Relaxed structures: Li2MgSi

In Li2MgSi, one Li atom in 32 (next to 4 Li and 4 Si) was replaced by Na, Ni or Pb. All runs used one cell of 64 atoms, in which the atoms and the lattice relaxed.

Na substituting for Li (next to 4 Li and 4 Si) in Li2MgSi (F-43m), 1 in 32, relaxed in r2SCAN:
{"group": "I-43m", "cell": {"a": 12.771}, "sites": [["Li", "6b", 0, 0, 0.5], ["Li", "8c", 0.1291, 0.1291, 0.1291], ["Li", "24g", 0.0005, 0.2504, 0.7496], ["Li", "24g", 0.1253, 0.3744, 0.3744], ["Mg", "8c", 0.25, 0.25, 0.75], ["Mg", "12d", 0, 0.25, 0.5], ["Mg", "12e", 0, 0, 0.2513], ["Na", "2a", 0, 0, 0], ["Si", "8c", 0.1283, 0.1283, 0.8717], ["Si", "24g", 0.125, 0.125, 0.3748]]}

Na substituting for Li (next to 4 Li and 4 Si) in Li2MgSi (F-43m), 1 in 32, relaxed in PBEsol:
{"group": "I-43m", "cell": {"a": 12.72}, "sites": [["Li", "6b", 0, 0, 0.5], ["Li", "8c", 0.1289, 0.1289, 0.1289], ["Li", "24g", 0.0005, 0.2505, 0.7495], ["Li", "24g", 0.1254, 0.3744, 0.3744], ["Mg", "8c", 0.2498, 0.2498, 0.2498], ["Mg", "12d", 0, 0.25, 0.5], ["Mg", "12e", 0, 0, 0.2512], ["Na", "2a", 0, 0, 0], ["Si", "8c", 0.1285, 0.1285, 0.8715], ["Si", "24g", 0.1251, 0.1251, 0.3746]]}

Ni substituting for Li (next to 4 Li and 4 Si) in Li2MgSi (F-43m), 1 in 32, relaxed in r2SCAN:
{"group": "R3m", "cell": {"a": 17.903, "c": 11.135}, "sites": [["Li", "3a", 0, 0, 0.7102], ["Li", "9b", 0.0847, 0.1695, 0.6713], ["Li", "9b", 0.0855, 0.1711, 0.4257], ["Li", "9b", 0.1225, 0.0612, 0.0667], ["Li", "9b", 0.1643, 0.0822, 0.3282], ["Li", "9b", 0.1681, 0.3362, 0.3342], ["Li", "9b", 0.1699, 0.3397, 0.0744], ["Li", "18c", 0.0809, 0.4135, 0.4258], ["Li", "18c", 0.0884, 0.4198, 0.6727], ["Mg", "3a", 0, 0, 0.4839], ["Mg", "9b", 0.087, 0.174, 0.1765], ["Mg", "9b", 0.1622, 0.0811, 0.8285], ["Mg", "9b", 0.1706, 0.3413, 0.828], ["Mg", "18c", 0.0841, 0.4161, 0.1741], ["Ni", "3a", 0, 0, 0.9171], ["Si", "3a", 0, 0, 0.2452], ["Si", "9b", 0.0804, 0.1608, 0.9221], ["Si", "9b", 0.1639, 0.082, 0.5818], ["Si", "9b", 0.1673, 0.3347, 0.5816], ["Si", "18c", 0.0812, 0.4135, 0.9257]]}

Ni substituting for Li (next to 4 Li and 4 Si) in Li2MgSi (F-43m), 1 in 32, relaxed in PBEsol:
{"group": "R3m", "cell": {"a": 17.815, "c": 11.086}, "sites": [["Li", "3a", 0, 0, 0.7104], ["Li", "9b", 0.0849, 0.1699, 0.6707], ["Li", "9b", 0.0858, 0.1717, 0.4238], ["Li", "9b", 0.1289, 0.0645, 0.0674], ["Li", "9b", 0.1639, 0.0819, 0.3275], ["Li", "9b", 0.1683, 0.3365, 0.333], ["Li", "9b", 0.1699, 0.3399, 0.0737], ["Li", "18c", 0.0815, 0.4134, 0.4265], ["Li", "18c", 0.0879, 0.4195, 0.6733], ["Mg", "3a", 0, 0, 0.4813], ["Mg", "9b", 0.0869, 0.1738, 0.1747], ["Mg", "9b", 0.1615, 0.0807, 0.8273], ["Mg", "9b", 0.1702, 0.3403, 0.8275], ["Mg", "18c", 0.0842, 0.4161, 0.1744], ["Ni", "3a", 0, 0, 0.9222], ["Si", "3a", 0, 0, 0.2407], ["Si", "9b", 0.0805, 0.161, 0.922], ["Si", "9b", 0.1632, 0.0816, 0.5811], ["Si", "9b", 0.1679, 0.3358, 0.5806], ["Si", "18c", 0.0815, 0.4135, 0.9259]]}

Pb substituting for Li (next to 4 Li and 4 Si) in Li2MgSi (F-43m), 1 in 32, spin-polarized, relaxed in r2SCAN:
{"group": "I-43m", "cell": {"a": 12.832}, "sites": [["Li", "6b", 0, 0, 0.5], ["Li", "8c", 0.13, 0.13, 0.13], ["Li", "24g", 0.001, 0.2507, 0.7493], ["Li", "24g", 0.1256, 0.3731, 0.3731], ["Mg", "8c", 0.2476, 0.2476, 0.2476], ["Mg", "12d", 0, 0.25, 0.5], ["Mg", "12e", 0, 0, 0.254], ["Pb", "2a", 0, 0, 0], ["Si", "8c", 0.1317, 0.1317, 0.8683], ["Si", "24g", 0.125, 0.125, 0.3746]]}

Pb substituting for Li (next to 4 Li and 4 Si) in Li2MgSi (F-43m), 1 in 32, spin-polarized, relaxed in PBEsol:
{"group": "I-43m", "cell": {"a": 12.779}, "sites": [["Li", "6b", 0, 0, 0.5], ["Li", "8c", 0.1299, 0.1299, 0.1299], ["Li", "24g", 0.0008, 0.2507, 0.7493], ["Li", "24g", 0.1254, 0.3732, 0.3732], ["Mg", "8c", 0.2476, 0.2476, 0.2476], ["Mg", "12d", 0, 0.25, 0.5], ["Mg", "12e", 0, 0, 0.254], ["Pb", "2a", 0, 0, 0], ["Si", "8c", 0.1315, 0.1315, 0.8685], ["Si", "24g", 0.1251, 0.1251, 0.3747]]}
